Relaxed structures: GaAlAsSb

In GaAlAsSb, every As atom was replaced by N or P. Each began in the structure of GaAlAsSb, and the atoms and the lattice relaxed within its symmetry.

GaAlNSb (R3m), unstable to distortion according to a learned potential, relaxed in PBEsol (VASP):
{"group": "R3m", "cell": {"a": 3.594, "c": 19.828}, "sites": [["Al", "3a", 0, 0, 0.5298], ["Ga", "3a", 0, 0, 0.9796], ["N", "3a", 0, 0, 0.6241], ["Sb", "3a", 0, 0, 0.1165]]}

GaAlPSb (R3m), held on the lattice of GaAlAsSb, relaxed in PBEsol (VASP):
{"group": "R3m", "cell": {"a": 4.188, "c": 20.536}, "sites": [["Al", "3a", 0, 0, 0.492], ["Ga", "3a", 0, 0, 0.0069], ["P", "3a", 0, 0, 0.3753], ["Sb", "3a", 0, 0, 0.8759]]}
